Monoclinic Hf4Ga2S from first principles

Hf4Ga2S was derived from Zr4Ga2S (C2/m) by replacing Zr by Hf.

How was it computed?
We optimised the atoms and lattice with plane-wave r2SCAN in VASP, keeping the symmetry. For comparison we relaxed it with the machine-learned potential PET-OMat-S.

Computing times, on virtual CPUs of a shared Intel Xeon server
Method | k-points | One run
r2SCAN (VASP) | 11×11×6 | not given
r2SCAN (GPAW) | 11×11×6 | 8.8 min on 8 CPUs
mBEEF (VASP) | 11×11×6 | not given
PET-OMat-S | n/a | under 1 s on 1 CPU
One run is the wall time to compute the 7-atom cell from scratch, at fixed geometry with those k-points, plus any analysis of its bands, orbitals and charges, which differs between methods.

The formation energy's elemental references include the S8 molecule. The density of states is a broadened average over interpolated bands, and can be 20% or more from the value at the Fermi level itself.

Where are the atoms?
The crystal is monoclinic (C2/m). Its primitive cell in POSCAR format:
Hf4Ga2S
1.0
5.4317 -1.8663 0.03
5.4317 1.8663 0.03
-4.3109 0 6.3852
S Ga Hf
1 2 4
Direct
0 0 0
0.3803 0.3803 0.3283
0.6197 0.6197 0.6717
0.1047 0.1047 0.383
0.8953 0.8953 0.617
0.3255 0.3255 0.9198
0.6745 0.6745 0.0802

What is known of its stability?
At 0 K, PET-OMat-S finds no imaginary vibration in a supercell of 56 atoms.

What does the calculation predict?
Property | r2SCAN | PET-OMat-S
Formation energy (eV/atom) | −0.813 | −0.726
Volume per atom (Å³) | 18.56 | 18.88
Bulk modulus (GPa) | n/a | 127
Density of states at E_F (states/eV per atom) | 0.56 | n/a

It has no band gap in r2SCAN, and the states at the Fermi level are mainly Hf d.